Relaxed structures: GaGeTe

In GaGeTe, a fraction x of the Te atoms was replaced by S. Every composition used one cell of 12 atoms with 4 of these sites, and the atoms and the lattice relaxed.

GaGeTe (C2/m), relaxed in rVV10 (our DFT code):
{"group": "C2/m", "cell": {"a": 7.188, "b": 4.161, "c": 11.937, "beta": 101.48}, "sites": [["Ga", "4i", 0.2488, 0, 0.7464], ["Ge", "4i", 0.178, 0, 0.534], ["Te", "4i", 0.1185, 0.5, 0.8557]]}

GaGeTe (C2/m), relaxed in LDA (GPAW):
{"group": "C2/m", "cell": {"a": 6.943, "b": 4.022, "c": 11.606, "beta": 101.39}, "sites": [["Ga", "4i", 0.2489, 0, 0.747], ["Ge", "4i", 0.1783, 0, 0.5348], ["Te", "4i", 0.1191, 0.5, 0.8576]]}

Ga4Ge4Te3S (Pm), relaxed in rVV10 (our DFT code):
{"group": "Pm", "cell": {"a": 7.049, "b": 4.092, "c": 11.806, "beta": 101.21}, "sites": [["Ga", "1a", 0.2365, 0, 0.7539], ["Ga", "1a", 0.7499, 0, 0.25], ["Ga", "1b", 0.2526, 0.5, 0.2561], ["Ga", "1b", 0.7681, 0.5, 0.7524], ["Ge", "1a", 0.1753, 0, 0.5389], ["Ge", "1a", 0.8195, 0, 0.4636], ["Ge", "1b", 0.3236, 0.5, 0.4711], ["Ge", "1b", 0.6819, 0.5, 0.5385], ["S", "1b", 0.1096, 0.5, 0.8337], ["Te", "1a", 0.3772, 0, 0.1407], ["Te", "1a", 0.6216, 0, 0.8612], ["Te", "1b", 0.8841, 0.5, 0.1399]]}

Ga4Ge4Te3S (Pm), relaxed in r2SCAN+rVV10 (our DFT code):
{"group": "Pm", "cell": {"a": 6.881, "b": 3.99, "c": 11.779, "beta": 100.98}, "sites": [["Ga", "1a", 0.2356, 0, 0.7485], ["Ga", "1a", 0.7518, 0, 0.2553], ["Ga", "1b", 0.254, 0.5, 0.2608], ["Ga", "1b", 0.7653, 0.5, 0.7474], ["Ge", "1a", 0.1756, 0, 0.5385], ["Ge", "1a", 0.8199, 0, 0.4643], ["Ge", "1b", 0.3234, 0.5, 0.4708], ["Ge", "1b", 0.6814, 0.5, 0.538], ["S", "1b", 0.108, 0.5, 0.8273], ["Te", "1a", 0.3798, 0, 0.1472], ["Te", "1a", 0.6193, 0, 0.8556], ["Te", "1b", 0.8858, 0.5, 0.1462]]}

Ga4Ge4Te3S (Pm), relaxed in LDA (SIESTA):
{"group": "Pm", "cell": {"a": 6.87, "b": 3.988, "c": 11.541, "beta": 101.1}, "sites": [["Ga", "1a", 0.2354, 0, 0.7538], ["Ga", "1a", 0.7506, 0, 0.2498], ["Ga", "1b", 0.2531, 0.5, 0.2569], ["Ga", "1b", 0.7676, 0.5, 0.7517], ["Ge", "1a", 0.1753, 0, 0.5398], ["Ge", "1a", 0.8194, 0, 0.4626], ["Ge", "1b", 0.3233, 0.5, 0.4708], ["Ge", "1b", 0.6821, 0.5, 0.5385], ["S", "1b", 0.1104, 0.5, 0.8366], ["Te", "1a", 0.3773, 0, 0.1396], ["Te", "1a", 0.6209, 0, 0.8618], ["Te", "1b", 0.8846, 0.5, 0.1379]]}

Ga2Ge2TeS (P2/m), relaxed in rVV10 (our DFT code):
{"group": "P2/m", "cell": {"a": 6.889, "b": 4.027, "c": 11.729, "beta": 104.23}, "sites": [["Ga", "2m", 0.2884, 0, 0.7553], ["Ga", "2n", 0.2331, 0.5, 0.2435], ["Ge", "2m", 0.1834, 0, 0.5367], ["Ge", "2n", 0.3172, 0.5, 0.4614], ["S", "2m", 0.357, 0, 0.1633], ["Te", "2n", 0.1628, 0.5, 0.8731]]}

Ga2Ge2TeS (P2/m), relaxed in LDA (GPAW):
{"group": "P2/m", "cell": {"a": 6.684, "b": 3.899, "c": 11.429, "beta": 103.15}, "sites": [["Ga", "2m", 0.2797, 0, 0.753], ["Ga", "2n", 0.2411, 0.5, 0.2437], ["Ge", "2m", 0.1826, 0, 0.5361], ["Ge", "2n", 0.3185, 0.5, 0.46], ["S", "2m", 0.3659, 0, 0.1609], ["Te", "2n", 0.1513, 0.5, 0.8713]]}

Ga2Ge2TeS (P2/m), relaxed in r2SCAN+rVV10 (our DFT code):
{"group": "P2/m", "cell": {"a": 6.729, "b": 3.925, "c": 11.715, "beta": 103.7}, "sites": [["Ga", "2m", 0.284, 0, 0.7491], ["Ga", "2n", 0.2371, 0.5, 0.2489], ["Ge", "2m", 0.1829, 0, 0.5361], ["Ge", "2n", 0.3177, 0.5, 0.4615], ["S", "2m", 0.3617, 0, 0.1695], ["Te", "2n", 0.1569, 0.5, 0.8656]]}

Ga4Ge4TeS3 (Pm), relaxed in rVV10 (our DFT code):
{"group": "Pm", "cell": {"a": 6.79, "b": 3.941, "c": 11.42, "beta": 101.34}, "sites": [["Ga", "1a", 0.2551, 0, 0.7634], ["Ga", "1a", 0.7338, 0, 0.2427], ["Ga", "1b", 0.2564, 0.5, 0.2421], ["Ga", "1b", 0.7564, 0.5, 0.7645], ["Ge", "1a", 0.181, 0, 0.5413], ["Ge", "1a", 0.8205, 0, 0.4635], ["Ge", "1b", 0.323, 0.5, 0.4636], ["Ge", "1b", 0.6826, 0.5, 0.5437], ["S", "1a", 0.385, 0, 0.1561], ["S", "1a", 0.6153, 0, 0.8477], ["S", "1b", 0.1191, 0.5, 0.8492], ["Te", "1b", 0.8717, 0.5, 0.1223]]}

Ga4Ge4TeS3 (Pm), relaxed in r2SCAN+rVV10 (our DFT code):
{"group": "Pm", "cell": {"a": 6.631, "b": 3.847, "c": 11.387, "beta": 101.06}, "sites": [["Ga", "1a", 0.2529, 0, 0.7579], ["Ga", "1a", 0.7364, 0, 0.2478], ["Ga", "1b", 0.2587, 0.5, 0.2467], ["Ga", "1b", 0.7542, 0.5, 0.7599], ["Ge", "1a", 0.1808, 0, 0.5408], ["Ge", "1a", 0.8205, 0, 0.4639], ["Ge", "1b", 0.323, 0.5, 0.4634], ["Ge", "1b", 0.6822, 0.5, 0.5437], ["S", "1a", 0.3873, 0, 0.1617], ["S", "1a", 0.6131, 0, 0.8427], ["S", "1b", 0.1165, 0.5, 0.8433], ["Te", "1b", 0.8744, 0.5, 0.1283]]}

Ga4Ge4TeS3 (Pm), relaxed in LDA (SIESTA):
{"group": "Pm", "cell": {"a": 6.624, "b": 3.843, "c": 11.159, "beta": 101.24}, "sites": [["Ga", "1a", 0.2542, 0, 0.7625], ["Ga", "1a", 0.7334, 0, 0.2429], ["Ga", "1b", 0.2583, 0.5, 0.2413], ["Ga", "1b", 0.756, 0.5, 0.7654], ["Ge", "1a", 0.181, 0, 0.5412], ["Ge", "1a", 0.8197, 0, 0.4629], ["Ge", "1b", 0.3233, 0.5, 0.462], ["Ge", "1b", 0.683, 0.5, 0.5455], ["S", "1a", 0.3839, 0, 0.1516], ["S", "1a", 0.6153, 0, 0.8514], ["S", "1b", 0.1197, 0.5, 0.8519], ["Te", "1b", 0.8723, 0.5, 0.1212]]}

GaGeS (C2/m), relaxed in rVV10 (our DFT code):
{"group": "C2/m", "cell": {"a": 6.655, "b": 3.861, "c": 11.109, "beta": 101.47}, "sites": [["Ga", "4i", 0.2422, 0.5, 0.2298], ["Ge", "4i", 0.1816, 0, 0.5429], ["S", "4i", 0.1212, 0.5, 0.86]]}

GaGeS (C2/m), relaxed in LDA (GPAW):
{"group": "C2/m", "cell": {"a": 6.478, "b": 3.756, "c": 10.851, "beta": 101.46}, "sites": [["Ga", "4i", 0.2422, 0.5, 0.2301], ["Ge", "4i", 0.1816, 0, 0.5434], ["S", "4i", 0.122, 0.5, 0.8619]]}

GaGeS (C2/m), relaxed in r2SCAN+rVV10 (our DFT code):
{"group": "C2/m", "cell": {"a": 6.518, "b": 3.768, "c": 11.037, "beta": 101.38}, "sites": [["Ga", "4i", 0.2441, 0.5, 0.2344], ["Ge", "4i", 0.1809, 0, 0.5422], ["S", "4i", 0.1192, 0.5, 0.8553]]}
